SrMgZnSb2 (Cmc21)

SrMgZnSb2 was modelled from BaSnZnSb2 (Cmc21) by replacing Ba by Sr, then replacing Sn by Mg.

r2SCAN: meta-GGA DFT (VASP), gave the structure
PBEsol: plane-wave DFT (GPAW), relaxed for itself
PET-MAD-S 1.6: machine-learned potential, relaxed for itself
TPSS: meta-GGA DFT (VASP), at the r2SCAN geometry

Computing times, on virtual CPUs of a shared AMD EPYC server
Method | k-points | One run
r2SCAN (VASP) | 7×7×4 | not given
PBEsol (GPAW) | 7×7×4 | 7.5 min on 8 CPUs
TPSS (VASP) | 7×7×4 | not given
PET-MAD-S 1.6 | n/a | under 1 s on 1 CPU
One run is the wall time to compute the 10-atom cell from scratch, at fixed geometry with those k-points, plus any analysis of its bands, orbitals and charges, which differs between methods.

Spin-orbit coupling is left out of the properties listed below, though the crystal holds Sb. Optical values are for the mean permittivity over polarisations, from direct transitions, broadened by 0.1 eV or more, and lack excitons, local fields and phonons. They have a k-mesh of their own (10×10×6), which can leave them a few per cent off. The onset of absorption is not the band gap. In tests on known crystals, it was typically 23% too low in PBEsol and 8% too low in r2SCAN. In tests on known crystals, the index and extinction at 193 nm were typically 0.1 off, and at times 0.6. A method whose gap is too narrow can find absorption in a crystal that is really transparent at that wavelength. The density of states is a broadened average over interpolated bands, and can be 20% or more from the value at the Fermi level itself.

data_SrMgZnSb2
_symmetry_space_group_name_H-M 'Cmc21'
_symmetry_Int_Tables_number 36
_cell_length_a 4.401
_cell_length_b 18.014
_cell_length_c 6.93
_cell_angle_alpha 90
_cell_angle_beta 90
_cell_angle_gamma 90
loop_
_atom_site_label
_atom_site_fract_x
_atom_site_fract_y
_atom_site_fract_z
Zn1 0 0.5985 0.1221
Mg1 0 0.0286 0.7997
Sb1 0 0.1688 0.9947
Sb2 0 0.4474 0.0007
Sr1 0 0.192 0.489

Property | Method and value
Band gap (eV) | r2SCAN gives 0.02, PBEsol gives 0.00, TPSS gives 0.00
Formation energy (eV/atom) | r2SCAN gives −0.709, PBEsol gives −0.588, PET-MAD-S 1.6 gives −0.733
Volume per atom (Å³) | r2SCAN gives 27.47, PBEsol gives 26.46, PET-MAD-S 1.6 gives 27.22
Onset of strong absorption (10 per μm), in eV | r2SCAN gives 1.97
Reflectance at 589 nm (%) | r2SCAN gives 44.4, PBEsol gives 53.7
Refractive index at 589 nm | r2SCAN gives 4.88, PBEsol gives 5.62
Extinction coefficient at 193 nm | r2SCAN gives 2.15, PBEsol gives 2.03
Bulk modulus (GPa) | PET-MAD-S 1.6 gives 43
Density of states at E_F (states/eV per atom) | PBEsol gives 0.06, TPSS gives 0.05

At 0 K, PET-MAD-S 1.6 finds no imaginary vibration in a supercell of 20 atoms.